Crystal record: Ca4MnV3O13 (R3m)

The starting structure is that of Pb4InSb3O13 (R3m), with In replaced by Mn, Pb replaced by Ca, and Sb replaced by V.

VASP relaxed the atoms and the lattice in PBE+U, with PBE PAW potentials (O, Ca_pv, V_pv, Mn_pv), a 520 eV cutoff, Gaussian smearing of 0.05 eV, U = 3.25 eV on V d, U = 3.9 eV on Mn d and 4×4×4 k-points along the computed cell's own vectors. r2SCAN was run once at that geometry, with no U, from the same starting spins. The spins are collinear and spin–orbit coupling is left out, so no moment has an orbital part. An atom's moment is the part within a sphere round it, so the atoms' moments needn't add up to the cell's. In a test, such moments on V to Ni lay typically 0.2 to 0.4 μB from measured ordered moments.

Computing times, on virtual CPUs of a shared Intel Xeon server
Method | k-points | Work | Runs | Total CPU time
PBE+U (VASP) | 4×4×4 | 1 cell of 21 atoms, relaxed | 4 | 1.9 h
r2SCAN (VASP) | 4×4×4 | 1 cell of 21 atoms, fixed geometry | 1 | 42 min
A total includes any relaxation, mostly from another method's geometry, and further runs for band edges, spin states, other properties or references, whose cells and meshes can differ.

A machine-learned potential finds that the relaxed structure, once disturbed, distorts and gains about 11 meV per atom or more. In a metal, r2SCAN tends to overstate moments. The PBE+U formation energy is against the pure elements, each relaxed by the same method but with no U on V or Mn. It includes the fitted corrections of Wang et al. (2021) that the Materials Project uses: −0.687 eV for each O, −1.700 eV for each V and −1.668 eV for each Mn. In a test on known compounds, such values lay typically 0.05 eV per atom from measured enthalpies, and over 0.18 in one case of ten. It doesn't show whether the crystal is stable against other compounds.

The crystal is trigonal, R3m (No. 160, hexagonal axes), with a = 7.156 Å, c = 17.250 Å. These and the sites are of the conventional cell, and the computed one has 21 atoms.

Element | Site | Position | Spin moment in PBE+U (μB) | Spin moment in r2SCAN (μB)
O | 9b | 0.1993, 0.3985, 0.2277 | −0.07 | −0.03
O | 9b | 0.4107, 0.2053, 0.0212 | −0.03 | −0.02
O | 9b | 0.0554, 0.5277, 0.1089 | −0.07 | −0.03
O | 9b | 0.2657, 0.1328, 0.3108 | −0.02 | −0.02
O | 3a | 0, 0, 0.1232 | 0.00 | 0.00
Ca | 3a | 0, 0, 0.0034 | 0.00 | 0.00
Ca | 9b | 0.3189, 0.1594, 0.1644 | 0.00 | 0.01
V | 9b | 0.1676, 0.3352, 0.3330 | 0.31 | 0.31
Mn | 3a | 0, 0, 0.5002 | 3.59 | 3.27

Net spin moment of the 21-atom cell: PBE+U gives 4.00 μB, r2SCAN gives 3.99 μB
Formation energy: PBE+U gives −2.671 eV/atom
Volume: PBE+U gives 12.14 Å³ per atom

In PBE+U the state given has parallel spins, and no gap or one of under 0.1 eV. Its spins started with sizes of 3 μB on V and 5 μB on Mn. The crystal was relaxed from a start with parallel spins. No other order was tried, so the true one is left open. The relaxation kept the symmetry of the atoms and their starting spins. Any distortions of under 0.02 Å were then averaged out.